Relaxed structures: RbZrFeAs2

In RbZrFeAs2, the spins of the Fe atoms were started parallel, alternating in sign from one plane of Fe to the next, or absent. The atoms, the lattice and the sizes of the moments relaxed in each state.

RbZrFeAs2 (I-4m2), spins ferromagnetic, relaxed in PBEsol (GPAW):
{"group": "I-4m2", "cell": {"a": 4.196, "c": 14.368}, "sites": [["As", "4e", 0, 0, 0.3538], ["Fe", "2c", 0, 0.5, 0.25], ["Rb", "2a", 0, 0, 0], ["Zr", "2d", 0, 0.5, 0.75]]}

RbZrFeAs2 (I-4m2), spins alternating (001) planes, relaxed in PBEsol (GPAW):
{"group": "I-4m2", "cell": {"a": 4.194, "c": 14.345}, "sites": [["As", "4e", 0, 0, 0.354], ["Fe", "2d", 0, 0.5, 0.75], ["Rb", "2a", 0, 0, 0], ["Zr", "2c", 0, 0.5, 0.25]]}

RbZrFeAs2 (started in I-4m2), spins alternating (110) planes, relaxed in PBEsol (GPAW):
{"group": "F222", "cell": {"a": 5.916, "b": 5.917, "c": 14.323}, "sites": [["As", "8g", 0, 0, 0.3541], ["Fe", "4d", 0.25, 0.25, 0.75], ["Rb", "4a", 0, 0, 0], ["Zr", "4c", 0.25, 0.25, 0.25]]}

RbZrFeAs2 (started in I-4m2), spins alternating (101) planes, relaxed in PBEsol (GPAW):
{"group": "Cm", "cell": {"a": 14.97, "b": 4.221, "c": 4.127, "beta": 105.96}, "sites": [["As", "2a", 0.1458, 0.5, 0.646], ["As", "2a", 0.3547, 0, 0.3544], ["Fe", "2a", 0.2537, 0.5, 0.2537], ["Rb", "2a", 0.4988, 0.5, 0.9989], ["Zr", "2a", 0.247, 0, 0.7469]]}

RbZrFeAs2 (I-4m2), no spin, relaxed in PBEsol (GPAW):
{"group": "I-4m2", "cell": {"a": 3.972, "c": 14.867}, "sites": [["As", "4e", 0, 0, 0.3596], ["Fe", "2c", 0, 0.5, 0.25], ["Rb", "2a", 0, 0, 0], ["Zr", "2d", 0, 0.5, 0.75]]}
